Relaxed structures: WMoSe4

One point defect at a time was put into WMoSe4: Mo vacancy; W interstitial. The perfect cell has 36 atoms. Its lattice was held, and the atoms relaxed.

A neutral Mo vacancy in WMoSe4 (P-3m1), 36-atom cell, spin-polarized, relaxed in rev-vdW-DF2 (VASP):
{"group": "P31m", "cell": {"a": 5.72, "c": 26.115}, "sites": [["Mo", "2b", "1/3", "2/3", 0.3757], ["Mo", "3c", 0, 0.6662, 0.6241], ["Se", "1a", 0, 0, 0.0612], ["Se", "1a", 0, 0, 0.1902], ["Se", "1a", 0, 0, 0.5599], ["Se", "1a", 0, 0, 0.6882], ["Se", "2b", "1/3", "2/3", 0.061], ["Se", "2b", "1/3", "2/3", 0.1904], ["Se", "2b", "1/3", "2/3", 0.5597], ["Se", "2b", "1/3", "2/3", 0.6883], ["Se", "3c", 0, 0.6667, 0.8101], ["Se", "3c", 0, 0.6667, 0.9393], ["Se", "3c", 0, 0.6672, 0.3121], ["Se", "3c", 0, 0.6673, 0.4391], ["W", "1a", 0, 0, 0.8747], ["W", "2b", "1/3", "2/3", 0.8747], ["W", "3c", 0, 0.6661, 0.1257]]}

A neutral W interstitial in WMoSe4 (P-3m1), 36-atom cell, spin-polarized, relaxed in rev-vdW-DF2 (VASP):
37
Lattice="4.9539 -2.8601 0 0 -5.7203 0 0 0 -26.1145" pbc="T T T"
Se 3.387 -7.474 -24.349
Se 1.74 -4.608 -24.349
Se 0.101 -1.759 -24.337
W 1.743 -6.515 -22.662
W 0.087 -3.663 -22.662
W 3.392 -3.659 -22.666
Se 3.388 -7.473 -20.98
Se 1.74 -4.609 -20.98
Se 0.087 -1.751 -20.982
Se 1.599 -6.437 -17.981
Se 4.902 -6.437 -17.981
Se 3.25 -3.577 -17.981
Mo 3.248 -7.389 -16.309
Mo 1.596 -4.529 -16.309
Mo 4.899 -4.529 -16.309
Se 1.594 -6.434 -14.637
Se 4.896 -6.434 -14.637
Se 3.245 -3.574 -14.637
Se 4.795 -4.469 -11.65
Se 3.141 -7.329 -11.649
Se 1.491 -4.467 -11.649
Mo 1.487 -6.372 -9.976
Mo 4.789 -6.373 -9.976
Mo 3.145 -3.516 -9.978
Se 3.129 -7.331 -8.311
Se 1.486 -4.456 -8.311
Se 4.797 -4.47 -8.296
Se 4.713 -8.138 -5.419
Se 2.977 -5.423 -5.419
Se 1.549 -2.595 -4.895
W 3.631 -3.797 -3.611
W 3.354 -6.87 -3.474
W 1.2 -4.881 -3.474
W 0.797 -2.161 -2.615
Se 2.101 -6.27 -1.36
Se 0.054 -4.096 -1.36
Se 3.897 -3.951 -1.163
